Relaxed structures: Ba2LaTaO6

In Ba2LaTaO6, every Ba atom was replaced by Mg, Sn or Pb. Each began in the structure of Ba2LaTaO6, and the atoms and the lattice relaxed within its symmetry.

Mg2LaTaO6 (C2/m), unstable to distortion according to a learned potential, relaxed in PBE (GPAW):
{"group": "C2/m", "cell": {"a": 10.986, "b": 5.413, "c": 5.25, "beta": 117.91}, "sites": [["La", "2a", 0, 0, 0], ["Mg", "4i", 0.2348, 0.5, 0.3337], ["O", "4i", 0.1357, 0.5, 0.9136], ["O", "8j", 0.1139, 0.2472, 0.4209], ["Ta", "2d", 0, 0.5, 0.5]]}

Sn2LaTaO6 (C2/m), unstable to distortion according to a learned potential, relaxed in PBE (GPAW):
{"group": "C2/m", "cell": {"a": 9.986, "b": 5.778, "c": 6.641, "beta": 123.43}, "sites": [["La", "2a", 0, 0, 0], ["O", "4i", 0.2191, 0.5, 0.7861], ["O", "8j", 0.0733, 0.2536, 0.3572], ["Sn", "4i", 0.235, 0, 0.6565], ["Ta", "2d", 0, 0.5, 0.5]]}

Pb2LaTaO6 (C2/m), unstable to distortion according to a learned potential, relaxed in PBE (GPAW):
{"group": "C2/m", "cell": {"a": 10.146, "b": 5.969, "c": 6.3, "beta": 123.39}, "sites": [["La", "2a", 0, 0, 0], ["O", "4i", 0.2199, 0.5, 0.8042], ["O", "8j", 0.0645, 0.2612, 0.3427], ["Pb", "4i", 0.2387, 0, 0.6923], ["Ta", "2d", 0, 0.5, 0.5]]}

Pb2LaTaO6 (C2/m), held on the lattice of Ba2LaTaO6, relaxed in PBE (GPAW):
{"group": "C2/m", "cell": {"a": 10.61, "b": 6.144, "c": 6.208, "beta": 125.09}, "sites": [["La", "2a", 0, 0, 0], ["O", "4i", 0.2207, 0.5, 0.8156], ["O", "8j", 0.0607, 0.2666, 0.3385], ["Pb", "4i", 0.2466, 0, 0.7069], ["Ta", "2d", 0, 0.5, 0.5]]}
